Relaxed structures: InN

The amount of Mn in InN was varied, by putting it in place of one In atom in cells of 48, 32 and 16 atoms. In each cell the atoms and the lattice relaxed.

InN (P63mc), relaxed in HSEsol:
{"group": "P6_3mc", "cell": {"a": 3.51, "c": 5.659}, "sites": [["In", "2b", "1/3", "2/3", 0.0022], ["N", "2b", "1/3", "2/3", 0.6228]]}

Mn substituting for In in InN (P63mc), 4.17% Mn, spin-polarized, relaxed in r2SCAN:
{"group": "R3", "cell": {"a": 12.264, "c": 17.059}, "sites": [["In", "3a", 0, 0, 0.4989], ["In", "3a", 0, 0, 0.8324], ["In", "9b", 0.0001, 0.167, 0.6659], ["In", "9b", 0.0001, 0.4991, 0.1659], ["In", "9b", 0.0002, 0.6675, 0.6659], ["In", "9b", 0.0003, 0.1667, 0.3295], ["In", "9b", 0.0021, 0.5014, 0.8312], ["In", "9b", 0.1647, 0.0003, 0.002], ["In", "9b", 0.1675, 0.8321, 0.8334], ["Mn", "3a", 0, 0, 0.168], ["N", "3a", 0, 0, 0.2802], ["N", "3a", 0, 0, 0.6256], ["N", "3a", 0, 0, 0.9588], ["N", "9b", 0.001, 0.6671, 0.4594], ["N", "9b", 0.0013, 0.1682, 0.7926], ["N", "9b", 0.0017, 0.5007, 0.6273], ["N", "9b", 0.1556, 0.0005, 0.131], ["N", "9b", 0.1663, 0.3345, 0.6265], ["N", "9b", 0.1667, 0.8327, 0.2914], ["N", "9b", 0.1669, 0.0009, 0.4568]]}

Mn substituting for In in InN (P63mc), 4.17% Mn, spin-polarized, relaxed in PBEsol:
{"group": "R3", "cell": {"a": 12.202, "c": 17.081}, "sites": [["In", "3a", 0, 0, 0.4994], ["In", "3a", 0, 0, 0.8317], ["In", "9b", 0, 0.1674, 0.6659], ["In", "9b", 0, 0.1651, 0.3307], ["In", "9b", 0.0001, 0.4992, 0.1662], ["In", "9b", 0.0005, 0.6668, 0.3328], ["In", "9b", 0.0036, 0.5022, 0.8319], ["In", "9b", 0.1644, 0.0002, 0.0014], ["In", "9b", 0.1681, 0.8316, 0.8336], ["Mn", "3a", 0, 0, 0.1667], ["N", "3a", 0, 0, 0.2794], ["N", "3a", 0, 0, 0.6257], ["N", "3a", 0, 0, 0.9575], ["N", "9b", 0.0003, 0.5002, 0.9581], ["N", "9b", 0.0007, 0.6667, 0.4592], ["N", "9b", 0.0011, 0.5, 0.6269], ["N", "9b", 0.0019, 0.1692, 0.7922], ["N", "9b", 0.1504, 0.0005, 0.1303], ["N", "9b", 0.1668, 0.3348, 0.6263], ["N", "9b", 0.1669, 0.4985, 0.1242]]}

Mn substituting for In in InN (P63mc), 4.17% Mn, spin-polarized, relaxed in HSE06:
{"group": "R3", "cell": {"a": 12.243, "c": 16.97}, "sites": [["In", "3a", 0, 0, 0.3318], ["In", "3a", 0, 0, 0.6663], ["In", "9b", 0.0001, 0.4992, 0.9989], ["In", "9b", 0.0001, 0.1668, 0.4992], ["In", "9b", 0.0003, 0.1671, 0.1626], ["In", "9b", 0.0003, 0.6675, 0.499], ["In", "9b", 0.0014, 0.5007, 0.6643], ["In", "9b", 0.1652, 0.0003, 0.8356], ["In", "9b", 0.1674, 0.3349, 0.6663], ["Mn", "3a", 0, 0, 0.0019], ["N", "3a", 0, 0, 0.1158], ["N", "3a", 0, 0, 0.4588], ["N", "3a", 0, 0, 0.793], ["N", "9b", 0.0008, 0.1672, 0.6261], ["N", "9b", 0.001, 0.6672, 0.2928], ["N", "9b", 0.0018, 0.501, 0.4605], ["N", "9b", 0.1604, 0.0004, 0.9639], ["N", "9b", 0.1662, 0.3342, 0.4597], ["N", "9b", 0.1662, 0.0002, 0.2902], ["N", "9b", 0.1669, 0.8325, 0.125]]}

Mn substituting for In in InN (P63mc), 4.17% Mn, spin-polarized, relaxed in HSEsol:
{"group": "R3", "cell": {"a": 12.148, "c": 16.837}, "sites": [["In", "3a", 0, 0, 0.4985], ["In", "3a", 0, 0, 0.8329], ["In", "9b", 0.0001, 0.1668, 0.6659], ["In", "9b", 0.0001, 0.4991, 0.1656], ["In", "9b", 0.0003, 0.1669, 0.3292], ["In", "9b", 0.0003, 0.6676, 0.6657], ["In", "9b", 0.0014, 0.5007, 0.8309], ["In", "9b", 0.1652, 0.0003, 0.0024], ["In", "9b", 0.1674, 0.8325, 0.833], ["Mn", "3a", 0, 0, 0.1684], ["N", "3a", 0, 0, 0.2822], ["N", "3a", 0, 0, 0.6255], ["N", "3a", 0, 0, 0.9597], ["N", "9b", 0.0008, 0.1673, 0.7928], ["N", "9b", 0.0011, 0.6673, 0.4595], ["N", "9b", 0.0018, 0.501, 0.6272], ["N", "9b", 0.1602, 0.0004, 0.1307], ["N", "9b", 0.1661, 0.3343, 0.6264], ["N", "9b", 0.1662, 0.0002, 0.4568], ["N", "9b", 0.1669, 0.8325, 0.2916]]}

Mn substituting for In in InN (P63mc), 6.25% Mn, spin-polarized, relaxed in r2SCAN:
32
Lattice="5.23 3.0196 -5.6743 -5.2757 -3.0459 -5.7306 -3.5711 6.1327 -5.7025" pbc="T T T"
In -3.606 4.077 -14.302
N -0.08 4.015 -12.089
N -3.566 4.097 -12.13
In -3.584 2.048 -11.417
In -0.085 1.965 -11.41
In -1.8 5.119 -11.411
N -1.741 -1.005 -9.416
N -7.06 2.078 -9.277
N -3.556 2.061 -9.25
N -0.026 2.025 -9.249
N -1.828 5.099 -9.242
N 1.711 5.069 -9.222
In -5.318 1.023 -8.581
In -1.797 0.998 -8.6
In -0.069 4.062 -8.553
In 1.732 1 -8.546
In -3.601 4.092 -8.526
N -3.533 -2.04 -6.456
N -1.761 1.023 -6.428
N 1.873 1.081 -6.372
N -0.089 4.082 -6.386
N 3.399 3.904 -6.304
N -3.721 4.105 -6.332
In -1.769 -1.021 -5.734
In -3.543 2.031 -5.714
In 0.008 2.04 -5.709
Mn 3.478 2.008 -5.7
In -1.866 5.103 -5.707
N -1.75 -1.011 -3.586
N -0.024 2.027 -3.54
In 1.772 1.023 -2.897
In -1.783 0.995 -2.824

Mn substituting for In in InN (P63mc), 6.25% Mn, spin-polarized, relaxed in PBEsol:
32
Lattice="5.2736 3.0447 -5.6969 -5.263 -3.0386 -5.6838 -3.5089 6.0898 -5.6903" pbc="T T T"
In -3.519 4.078 -14.272
N 0.005 4.04 -12.076
N -3.483 4.071 -12.107
In -3.493 2.023 -11.389
In 0.001 1.994 -11.389
In -1.728 5.103 -11.388
N -1.753 -1.012 -9.435
N -3.507 2.045 -9.227
N 0.023 2.022 -9.229
N -7.02 2.055 -9.223
N -1.763 5.071 -9.23
N 1.772 5.068 -9.234
In -1.747 0.997 -8.582
In -5.268 1.016 -8.539
In 1.791 1.034 -8.506
In -3.525 4.074 -8.508
In 0 4.059 -8.546
N -3.5 -2.021 -6.419
N -1.735 1.032 -6.417
N -0.018 4.068 -6.385
N 1.931 1.115 -6.312
N 3.509 3.872 -6.326
N -3.675 4.148 -6.319
In -1.745 -1.007 -5.707
In -3.514 2.047 -5.698
In 0.036 2.035 -5.697
Mn 3.516 2.03 -5.701
In -1.792 5.088 -5.698
N -1.751 -1.011 -3.565
N -0.009 2.021 -3.54
In 1.779 1.027 -2.893
In -1.754 0.994 -2.817

Mn substituting for In in InN (P63mc), 6.25% Mn, spin-polarized, relaxed in HSE06:
32
Lattice="5.2081 3.0069 -5.6447 -5.2635 -3.0389 -5.713 -3.5714 6.1218 -5.6789" pbc="T T T"
In -3.609 4.065 -14.239
N -3.572 4.086 -12.072
N -0.094 4.001 -12.036
In -3.589 2.045 -11.372
In -0.103 1.956 -11.365
In -1.809 5.107 -11.367
N -1.733 -1.001 -9.334
N -0.037 2.022 -9.211
N -7.047 2.072 -9.245
N -3.555 2.055 -9.213
N -1.831 5.091 -9.203
N 1.694 5.055 -9.178
In -5.311 1.02 -8.551
In -1.801 0.996 -8.56
In 1.715 0.99 -8.52
In -3.6 4.081 -8.495
In -0.08 4.051 -8.517
N -3.532 -2.039 -6.426
N -1.763 1.017 -6.393
N 1.838 1.061 -6.365
N -0.098 4.072 -6.357
N 3.37 3.924 -6.283
N -3.697 4.071 -6.317
In -1.769 -1.021 -5.715
In -3.539 2.023 -5.693
In 0.002 2.034 -5.688
Mn 3.461 1.998 -5.679
In -1.873 5.087 -5.686
N -1.746 -1.008 -3.571
N -0.023 2.023 -3.524
In 1.768 1.021 -2.88
In -1.782 0.995 -2.816

Mn substituting for In in InN (P63mc), 6.25% Mn, spin-polarized, relaxed in HSEsol:
32
Lattice="5.1625 2.9806 -5.5877 -5.2306 -3.0199 -5.6714 -3.5525 6.0746 -5.6296" pbc="T T T"
In -3.596 4.025 -14.118
N -3.562 4.049 -11.97
N -0.11 3.964 -11.928
In -0.116 1.934 -11.268
In -3.58 2.025 -11.276
In -1.813 5.066 -11.27
N -1.722 -0.994 -9.266
N -7.002 2.053 -9.174
N -3.539 2.037 -9.133
N -0.045 2.004 -9.132
N -1.83 5.048 -9.12
N 1.673 5.011 -9.091
In -5.283 1.008 -8.483
In -1.797 0.987 -8.489
In 1.689 0.975 -8.441
In -3.587 4.047 -8.417
In -0.091 4.016 -8.441
N -3.511 -2.027 -6.382
N -1.759 1.005 -6.341
N 1.813 1.047 -6.309
N -3.678 4.037 -6.253
N -0.106 4.037 -6.298
N 3.335 3.891 -6.211
In -1.763 -1.018 -5.668
In -3.521 2.001 -5.646
In -0.004 2.011 -5.641
Mn 3.435 1.983 -5.618
In -1.867 5.046 -5.638
N -1.737 -1.003 -3.541
N -0.028 2.005 -3.491
In 1.753 1.012 -2.861
In -1.773 0.984 -2.787

Mn substituting for In in InN (P63mc), 12.5% Mn, spin-polarized, relaxed in r2SCAN:
16
Lattice="-1.7419 3.0427 -5.6719 1.7641 -3.0299 -5.6719 -7.0222 -0.0058 0.0137" pbc="T T T"
N -1.735 -1.001 -9.34
N -5.263 -0.993 -9.18
In -5.226 1.031 -8.456
In -1.748 1.011 -8.519
N -3.496 -2.018 -6.396
N 0.01 -2.139 -6.335
N -5.152 1.074 -6.268
N -1.847 1.078 -6.335
In -5.252 -1.027 -5.669
In -1.746 -1.008 -5.688
In -7.021 2.037 -5.669
Mn -3.496 2.03 -5.673
N -5.256 -1.032 -3.508
N -1.751 -1.011 -3.547
In -5.247 1.019 -2.884
In -1.763 1.01 -2.847

Mn substituting for In in InN (P63mc), 12.5% Mn, spin-polarized, relaxed in PBEsol:
16
Lattice="-1.7514 3.0229 -5.6552 1.7423 -3.0282 -5.6552 -6.9842 0.0017 -0.0057" pbc="T T T"
N -1.734 -1.001 -9.376
N -5.258 -0.996 -9.169
In -1.768 0.994 -8.49
In -5.224 1.018 -8.435
N -3.491 -2.016 -6.403
N -0.011 -2.187 -6.3
N -1.9 1.084 -6.3
N -5.105 1.087 -6.248
In -5.241 -1.028 -5.668
In -1.754 -1.012 -5.674
In -7.004 2.026 -5.668
Mn -3.494 2.017 -5.659
N -5.233 -1.027 -3.513
N -1.747 -1.009 -3.544
In -5.223 1.019 -2.899
In -1.765 1 -2.835

Mn substituting for In in InN (P63mc), 12.5% Mn, spin-polarized, relaxed in HSE06 (doubtful: the run may have ended in a false, metastable or unconverged electronic or spin state):
16
Lattice="-1.7462 3.038 -5.6787 1.7579 -3.0313 -5.6787 -6.9975 0.0062 0.0073" pbc="T T T"
N -1.734 -1.001 -9.302
N -5.244 -0.993 -9.201
In -5.225 1.03 -8.492
In -1.751 1.002 -8.53
N 0.003 -2.106 -6.356
N -3.492 -2.016 -6.394
N -1.823 1.055 -6.356
N -5.159 1.068 -6.318
In -5.237 -1.016 -5.676
In -1.744 -1.007 -5.691
In -7.002 2.041 -5.676
Mn -3.493 2.03 -5.688
N -5.24 -1.014 -3.522
N -1.743 -1.007 -3.55
In -5.23 1.027 -2.876
In -1.765 1.013 -2.851

Mn substituting for In in InN (P63mc), 12.5% Mn, spin-polarized, relaxed in HSEsol (doubtful: the run may have ended in a false, metastable or unconverged electronic or spin state):
16
Lattice="-1.7311 3.014 -5.631 1.7447 -3.0061 -5.631 -6.9424 0.0052 0.0084" pbc="T T T"
N -1.719 -0.992 -9.231
N -5.203 -0.984 -9.122
In -1.736 0.995 -8.458
In -5.181 1.022 -8.415
N 0.003 -2.093 -6.301
N -3.463 -1.999 -6.342
N -1.811 1.049 -6.301
N -5.113 1.061 -6.257
In -5.196 -1.008 -5.628
In -1.73 -0.999 -5.643
In -6.946 2.024 -5.628
Mn -3.463 2.014 -5.644
N -5.198 -1.007 -3.491
N -1.729 -0.998 -3.52
In -5.188 1.018 -2.854
In -1.751 1.005 -2.827
